Relaxed structures: Cu2HfSe3

In Cu2HfSe3, a fraction x of the Hf atoms was replaced by Zr. Every composition used one cell of 12 atoms with 2 of these sites, and the atoms and the lattice relaxed.

Cu2HfSe3 (P21/m), relaxed in rev-vdW-DF2 (Quantum ESPRESSO):
{"group": "P2_1/m", "cell": {"a": 7.011, "b": 3.756, "c": 9.931, "beta": 101.44}, "sites": [["Cu", "2e", 0.0584, 0.75, 0.4247], ["Cu", "2e", 0.4178, 0.25, 0.9166], ["Hf", "2e", 0.2406, 0.75, 0.7083], ["Se", "2e", 0.0604, 0.25, 0.8273], ["Se", "2e", 0.2826, 0.25, 0.5093], ["Se", "2e", 0.4099, 0.25, 0.1669]]}

Cu4HfZrSe6 (Pm), relaxed in rev-vdW-DF2 (Quantum ESPRESSO):
{"group": "Pm", "cell": {"a": 6.993, "b": 3.766, "c": 9.951, "beta": 101.19}, "sites": [["Cu", "1a", 0.4173, 0, 0.9175], ["Cu", "1a", 0.9418, 0, 0.5749], ["Cu", "1b", 0.0584, 0.5, 0.423], ["Cu", "1b", 0.5813, 0.5, 0.0848], ["Hf", "1a", 0.7593, 0, 0.2924], ["Se", "1a", 0.0602, 0, 0.8268], ["Se", "1a", 0.2801, 0, 0.5056], ["Se", "1a", 0.4092, 0, 0.1675], ["Se", "1b", 0.5928, 0.5, 0.8364], ["Se", "1b", 0.7171, 0.5, 0.4909], ["Se", "1b", 0.9389, 0.5, 0.1726], ["Zr", "1b", 0.2437, 0.5, 0.7076]]}

Cu2ZrSe3 (P21/m), relaxed in rev-vdW-DF2 (Quantum ESPRESSO):
{"group": "P2_1/m", "cell": {"a": 6.973, "b": 3.777, "c": 9.97, "beta": 100.92}, "sites": [["Cu", "2e", 0.0583, 0.75, 0.4233], ["Cu", "2e", 0.4181, 0.25, 0.916], ["Se", "2e", 0.0609, 0.25, 0.827], ["Se", "2e", 0.2803, 0.25, 0.5053], ["Se", "2e", 0.4065, 0.25, 0.1642], ["Zr", "2e", 0.2437, 0.75, 0.7069]]}
